Relaxed structures: Mn3Ga

In Mn3Ga, the spins of the Mn atoms were started parallel, alternating in sign from one plane of Mn to the next, or absent. The atoms, the lattice and the sizes of the moments relaxed in each state.

Mn3Ga (Fm-3m), spins ferromagnetic, relaxed in PBEsol (VASP):
{"group": "Fm-3m", "cell": {"a": 5.65}, "sites": [["Ga", "4a", 0, 0, 0], ["Mn", "4b", 0, 0, 0.5], ["Mn", "8c", 0.25, 0.25, 0.25]]}

Mn3Ga (Fm-3m), spins ferromagnetic, relaxed in WC (SIESTA):
{"group": "Fm-3m", "cell": {"a": 5.676}, "sites": [["Ga", "4a", 0, 0, 0], ["Mn", "4b", 0, 0, 0.5], ["Mn", "8c", 0.25, 0.25, 0.25]]}

Mn3Ga (started in Fm-3m), spins alternating (110) planes, relaxed in PBEsol (VASP):
{"group": "Immm", "cell": {"a": 4.052, "b": 4.095, "c": 5.51}, "sites": [["Ga", "2a", 0, 0, 0], ["Mn", "2c", 0, 0, 0.5], ["Mn", "4j", 0, 0.5, 0.2511]]}

Mn3Ga (started in Fm-3m), spins alternating (110) planes, relaxed in WC (SIESTA):
{"group": "Immm", "cell": {"a": 4.095, "b": 4.13, "c": 5.536}, "sites": [["Ga", "2a", 0, 0, 0], ["Mn", "2c", 0, 0, 0.5], ["Mn", "4j", 0, 0.5, 0.2514]]}

Mn3Ga (Fm-3m), no spin, relaxed in PBEsol (VASP):
{"group": "Fm-3m", "cell": {"a": 5.618}, "sites": [["Ga", "4a", 0, 0, 0], ["Mn", "4b", 0, 0, 0.5], ["Mn", "8c", 0.25, 0.25, 0.25]]}

Mn3Ga (Fm-3m), no spin, relaxed in WC (SIESTA):
{"group": "Fm-3m", "cell": {"a": 5.644}, "sites": [["Ga", "4a", 0, 0, 0], ["Mn", "4b", 0, 0, 0.5], ["Mn", "8c", 0.25, 0.25, 0.25]]}
